WCoRu (Imm2)

WCoRu was modelled from WCoPt (Imm2) by replacing Pt by Ru.

How was it computed?
We optimised the atoms and lattice with plane-wave r2SCAN, keeping the symmetry. For comparison we relaxed it with PBEsol and the machine-learned potential PET-OMat-S.

Computing times, on virtual CPUs of a shared Intel Xeon server
Method | k-points | One run
r2SCAN | 14×14×14 | 2.4 min on 2 CPUs
PBEsol | 14×14×14 | 1.8 min on 2 CPUs
PET-OMat-S | n/a | under 1 s on 1 CPU
One run is the wall time to compute the 3-atom cell from scratch, at fixed geometry with those k-points, plus any analysis of its bands, orbitals and charges, which differs between methods.

r2SCAN tends to overstate a metal's moments. The density of states is a broadened average over interpolated bands, and can be 20% or more from the value at the Fermi level itself. The spins were started parallel, and another order may lie lower.

Where are the atoms?
The crystal is orthorhombic (Imm2). Its primitive cell in POSCAR format:
WCoRu
1.0
0 0 2.7298
3.7323 0 0
-1.8662 3.9979 -1.3649
Co W Ru
1 1 1
Direct
0.6604 0.6604 0.3208
0.9922 0.9922 0.9844
0.3208 0.3208 0.6415

What does the calculation predict?
Formation energy (eV/atom): r2SCAN gives 0.138, PBEsol gives 0.101, PET-OMat-S gives 0.106
Spin moment per atom (μB): r2SCAN gives 0.65, PBEsol gives 0.30
Volume per atom (Å³): r2SCAN gives 13.58, PBEsol gives 13.15, PET-OMat-S gives 13.59
Bulk modulus (GPa): PBEsol gives 285, PET-OMat-S gives 253
Density of states at E_F (states/eV per atom): r2SCAN gives 0.82, PBEsol gives 1.31
Shear modulus (GPa): PBEsol gives 113, PET-OMat-S gives 92

It has no band gap in r2SCAN, and the states at the Fermi level are mainly Co d, Ru d and W d. The hybrid HISS in a DFT program has no result, as it relaxes the crystal to another structure. The hybrid HSE06 in a DFT program has no result, as it relaxes the crystal to another structure.

What is known of its stability?
At 0 K, r2SCAN finds no imaginary vibration at the zone centre. In r2SCAN it is unstable against its elements.